Relaxed structures: In6AlAs6Sb

The amount of P in In6AlAs6Sb was varied, by putting it in place of one As atom (site 6 of 6) in cells of 42 and 14 atoms. In each cell the atoms and the lattice relaxed.

In6AlAs6Sb (R3m), relaxed in r2SCAN0 (our DFT code):
{"group": "R3m", "cell": {"a": 4.29, "c": 73.737}, "sites": [["Al", "3a", 0, 0, 0.8951], ["As", "3a", 0, 0, 0.1422], ["As", "3a", 0, 0, 0.2857], ["As", "3a", 0, 0, 0.4281], ["As", "3a", 0, 0, 0.5712], ["As", "3a", 0, 0, 0.7139], ["As", "3a", 0, 0, 0.9998], ["In", "3a", 0, 0, 0.0354], ["In", "3a", 0, 0, 0.1776], ["In", "3a", 0, 0, 0.3212], ["In", "3a", 0, 0, 0.4637], ["In", "3a", 0, 0, 0.607], ["In", "3a", 0, 0, 0.7496], ["Sb", "3a", 0, 0, 0.8594]]}

In6AlAs6Sb (R3m), relaxed in HSE06 (our DFT code):
{"group": "R3m", "cell": {"a": 4.32, "c": 74.117}, "sites": [["Al", "3a", 0, 0, 0.1049], ["As", "3a", 0, 0, 0.0003], ["As", "3a", 0, 0, 0.2861], ["As", "3a", 0, 0, 0.4289], ["As", "3a", 0, 0, 0.5719], ["As", "3a", 0, 0, 0.7144], ["As", "3a", 0, 0, 0.8577], ["In", "3a", 0, 0, 0.2504], ["In", "3a", 0, 0, 0.393], ["In", "3a", 0, 0, 0.5362], ["In", "3a", 0, 0, 0.6788], ["In", "3a", 0, 0, 0.8222], ["In", "3a", 0, 0, 0.9646], ["Sb", "3a", 0, 0, 0.1406]]}

P substituting for As (site 6 of 6) in In6AlAs6Sb (R3m), 5.56% P, relaxed in r2SCAN (our DFT code):
42
Lattice="-6.4653 -3.7361 0.0006 -0.0028 -7.4673 -0.0004 -0.004 -2.4878 24.7787" pbc="T T T"
As -4.307 -7.466 0.009
As -0.008 -7.464 0.009
As -2.156 -3.74 0.009
In -4.265 -7.442 2.655
In -0.05 -7.441 2.654
In -2.156 -3.789 2.655
As -4.314 -9.958 3.505
P -2.158 -6.223 3.511
As -0.002 -2.489 3.505
In -4.314 -9.958 6.141
In -2.158 -6.224 6.085
In -0.002 -2.489 6.141
As -2.159 -8.702 7.015
As -4.303 -4.984 7.016
As -0.012 -4.983 7.015
In -2.159 -8.705 9.655
In -4.306 -4.984 9.655
In -0.01 -4.982 9.654
As -6.466 -11.205 10.548
As -4.319 -7.471 10.548
As -2.158 -3.728 10.548
In -6.466 -11.204 13.169
In -4.313 -7.47 13.169
In -2.156 -3.733 13.169
Sb -4.316 -9.956 14.345
Sb -2.16 -6.222 14.341
Sb -0.004 -2.487 14.344
Al -4.315 -9.957 17.014
Al -2.159 -6.223 17.012
Al -0.004 -2.488 17.014
As -2.16 -8.711 17.7
As -4.313 -4.979 17.696
As -0.004 -4.977 17.695
In -2.16 -8.711 20.371
In -4.313 -4.979 20.364
In -0.004 -4.977 20.364
As -6.468 -11.201 21.255
As -4.317 -7.466 21.255
As -2.159 -3.735 21.255
In -6.468 -11.201 23.902
In -4.316 -7.467 23.902
In -2.158 -3.735 23.902

P substituting for As (site 6 of 6) in In6AlAs6Sb (R3m), 5.56% P, relaxed in PBEsol (our DFT code):
42
Lattice="-6.4419 -3.7194 0.0005 -0.001 -7.4371 0.0004 -0.0014 -2.4803 24.6771" pbc="T T T"
As -4.291 -7.435 0.011
As -0.006 -7.434 0.01
As -2.148 -3.724 0.01
In -4.247 -7.41 2.646
In -0.05 -7.409 2.645
In -2.148 -3.776 2.645
As -4.296 -9.917 3.49
P -2.148 -6.198 3.497
As -0.001 -2.479 3.489
In -4.296 -9.917 6.116
In -2.148 -6.198 6.057
In -0.001 -2.479 6.116
As -2.149 -8.666 6.986
As -4.286 -4.964 6.985
As -0.011 -4.964 6.985
In -2.149 -8.67 9.615
In -4.288 -4.964 9.615
In -0.008 -4.963 9.614
As -6.438 -11.161 10.504
As -4.301 -7.442 10.504
As -2.148 -3.714 10.503
In -6.441 -11.157 13.114
In -4.297 -7.438 13.114
In -2.147 -3.717 13.113
Sb -4.296 -9.917 14.288
Sb -2.149 -6.199 14.283
Sb -0.001 -2.479 14.288
Al -2.149 -6.2 16.947
Al -4.296 -9.918 16.951
Al -0.002 -2.48 16.95
As -2.149 -8.678 17.627
As -4.295 -4.96 17.621
As -0.002 -4.959 17.621
In -2.149 -8.677 20.287
In -4.296 -4.96 20.279
In -0.002 -4.959 20.279
As -6.441 -11.156 21.169
As -4.299 -7.437 21.169
As -2.149 -3.722 21.169
In -6.442 -11.157 23.805
In -4.298 -7.438 23.805
In -2.149 -3.722 23.805

P substituting for As (site 6 of 6) in In6AlAs6Sb (R3m), 5.56% P, relaxed in SOGGA (VASP):
42
Lattice="-6.4223 -3.7083 0.0005 -0.0014 -7.4141 0.0003 -0.0019 -2.4725 24.6085" pbc="T T T"
As -4.278 -7.411 0.011
As -0.007 -7.411 0.011
As -2.142 -3.712 0.011
In -4.233 -7.385 2.638
In -0.053 -7.385 2.638
In -2.143 -3.765 2.638
As -4.284 -9.886 3.478
P -2.143 -6.178 3.486
As -0.002 -2.471 3.477
In -2.142 -6.179 6.038
In -4.283 -9.886 6.097
In -0.001 -2.472 6.096
As -2.143 -8.639 6.965
As -4.273 -4.949 6.964
As -0.012 -4.948 6.964
In -2.142 -8.643 9.587
In -4.274 -4.949 9.586
In -0.008 -4.948 9.586
As -6.418 -11.127 10.472
As -4.288 -7.419 10.473
As -2.141 -3.703 10.472
In -6.421 -11.124 13.074
In -4.284 -7.416 13.075
In -2.141 -3.706 13.075
Sb -4.284 -9.887 14.25
Sb -2.142 -6.181 14.244
Sb -0.002 -2.472 14.249
Al -4.283 -9.887 16.909
Al -2.142 -6.181 16.906
Al -0.002 -2.472 16.909
As -2.143 -8.651 17.581
As -4.282 -4.945 17.574
As -0.002 -4.944 17.574
In -2.143 -8.651 20.233
In -4.282 -4.945 20.224
In -0.002 -4.944 20.223
As -6.422 -11.122 21.112
As -4.287 -7.414 21.111
As -2.142 -3.711 21.111
In -6.423 -11.122 23.74
In -4.286 -7.414 23.739
In -2.143 -3.71 23.739

P substituting for As (site 6 of 6) in In6AlAs6Sb (R3m), 5.56% P, relaxed in r2SCAN0 (our DFT code):
42
Lattice="-6.4248 -3.7121 0.0001 -0.0016 -7.4214 -0.0006 -0.0021 -2.4719 24.5447" pbc="T T T"
As -4.279 -7.419 0.005
As -0.007 -7.418 0.005
As -2.142 -3.717 0.005
In -4.239 -7.396 2.632
In -0.047 -7.395 2.631
In -2.142 -3.763 2.632
As -4.285 -9.896 3.474
P -2.143 -6.184 3.479
As -0.001 -2.473 3.474
In -2.143 -6.185 6.04
In -4.285 -9.896 6.095
In -0.001 -2.473 6.095
As -2.144 -8.648 6.955
As -4.275 -4.953 6.956
As -0.01 -4.952 6.955
In -2.144 -8.651 9.584
In -4.278 -4.951 9.584
In -0.008 -4.95 9.584
As -6.423 -11.134 10.457
As -4.29 -7.423 10.457
As -2.143 -3.705 10.457
In -6.425 -11.135 13.071
In -4.286 -7.423 13.071
In -2.142 -3.71 13.071
Sb -4.286 -9.895 14.191
Sb -2.144 -6.184 14.187
Sb -0.002 -2.472 14.191
Al -4.285 -9.895 16.826
Al -2.144 -6.184 16.824
Al -0.002 -2.472 16.826
As -2.144 -8.657 17.525
As -4.285 -4.947 17.521
As -0.002 -4.946 17.521
In -2.144 -8.657 20.166
In -4.285 -4.947 20.16
In -0.003 -4.946 20.16
As -6.426 -11.131 21.047
As -4.288 -7.419 21.047
As -2.144 -3.712 21.047
In -6.426 -11.131 23.67
In -4.288 -7.42 23.67
In -2.144 -3.712 23.67

P substituting for As (site 6 of 6) in In6AlAs6Sb (R3m), 5.56% P, relaxed in HSE06 (our DFT code):
42
Lattice="-6.4673 -3.7338 0.0002 0.0002 -7.4679 -0.0001 -0.0008 -2.4891 24.6744" pbc="T T T"
As -4.304 -7.466 0.005
As -0.004 -7.466 0.004
As -2.154 -3.741 0.004
In -4.263 -7.441 2.647
In -0.047 -7.441 2.647
In -2.155 -3.789 2.647
As -4.311 -9.957 3.493
As -6.466 -6.223 3.493
P -2.155 -6.223 3.499
In -4.312 -9.956 6.131
In -2.156 -6.223 6.073
In -0.001 -2.489 6.131
As -2.156 -8.701 6.996
As -4.303 -4.983 6.995
As -0.01 -4.983 6.995
In -2.158 -8.703 9.641
In -4.307 -4.981 9.641
In -0.009 -4.981 9.641
As -6.465 -11.203 10.519
As -4.318 -7.469 10.519
As -2.158 -3.727 10.519
In -6.464 -11.204 13.152
In -4.311 -7.47 13.151
In -2.154 -3.734 13.151
Sb -4.309 -9.958 14.266
Sb -6.466 -6.224 14.266
Sb -2.154 -6.225 14.262
Al -4.314 -9.955 16.909
Al -2.159 -6.222 16.907
Al -0.004 -2.488 16.909
As -2.159 -8.711 17.609
As -4.314 -4.977 17.605
As -0.003 -4.977 17.605
In -2.156 -8.712 20.266
In -4.311 -4.979 20.26
In 0 -4.979 20.26
As -6.465 -11.201 21.154
As -4.314 -7.467 21.153
As -2.156 -3.736 21.153
In -6.464 -11.202 23.793
In -4.312 -7.468 23.793
In -2.155 -3.737 23.793

P substituting for As (site 6 of 6) in In6AlAs6Sb (R3m), 16.7% P, relaxed in r2SCAN (our DFT code):
14
Lattice="-2.1486 -3.7215 0 -4.2975 0.0002 0.0001 2.1496 -1.241 -24.6798" pbc="T T T"
As -2.147 -1.241 -24.63
In -2.148 -1.241 -21.984
P -2.148 -3.722 -21.192
In -2.148 -3.722 -18.63
As 0.001 -2.481 -17.731
In 0 -2.481 -15.092
As -2.149 -1.24 -14.195
In -2.149 -1.24 -11.573
Sb -2.148 -3.722 -10.403
Al -2.149 -3.721 -7.739
As -4.297 -2.481 -7.048
In -4.297 -2.481 -4.382
As -2.148 -1.241 -3.486
In -2.148 -1.241 -0.842

P substituting for As (site 6 of 6) in In6AlAs6Sb (R3m), 16.7% P, relaxed in PBEsol (our DFT code):
14
Lattice="-2.1404 -3.7073 0 -4.2814 0.0003 0.0002 2.1417 -1.2365 -24.5774" pbc="T T T"
As -2.14 -1.236 -24.525
In -2.14 -1.236 -21.889
P -2.14 -3.708 -21.106
In -2.14 -3.708 -18.556
As 0.001 -2.472 -17.661
In 0.001 -2.472 -15.031
As -2.14 -1.236 -14.139
In -2.14 -1.236 -11.527
Sb -2.139 -3.708 -10.359
Al -2.14 -3.707 -7.702
As -4.281 -2.471 -7.019
In -4.281 -2.471 -4.364
As -2.14 -1.236 -3.47
In -2.141 -1.236 -0.836

P substituting for As (site 6 of 6) in In6AlAs6Sb (R3m), 16.7% P, relaxed in SOGGA (VASP):
14
Lattice="-2.1338 -3.6959 0 -4.2683 0.0004 0.0001 2.1351 -1.2327 -24.5075" pbc="T T T"
As -2.133 -1.232 -24.453
In -2.134 -1.232 -21.824
P -2.134 -3.696 -21.049
In -2.133 -3.696 -18.507
As 0.001 -2.464 -17.613
In 0.001 -2.465 -14.992
As -2.133 -1.233 -14.102
In -2.134 -1.232 -11.497
Sb -2.133 -3.696 -10.329
Al -2.134 -3.696 -7.675
As -4.268 -2.464 -6.997
In -4.268 -2.464 -4.35
As -2.133 -1.232 -3.458
In -2.134 -1.232 -0.833

P substituting for As (site 6 of 6) in In6AlAs6Sb (R3m), 16.7% P, relaxed in r2SCAN0 (our DFT code):
14
Lattice="-2.1352 -3.6983 0 -4.2705 0 0.0001 2.1356 -1.233 -24.4796" pbc="T T T"
As -2.135 -1.233 -24.434
In -2.135 -1.233 -21.806
P -2.135 -3.698 -21.018
In -2.135 -3.698 -18.469
As 0 -2.466 -17.581
In 0 -2.466 -14.955
As -2.135 -1.233 -14.074
In -2.135 -1.233 -11.461
Sb -2.135 -3.699 -10.333
Al -2.135 -3.699 -7.695
As -4.27 -2.466 -6.994
In -4.27 -2.466 -4.355
As -2.135 -1.233 -3.463
In -2.135 -1.233 -0.84
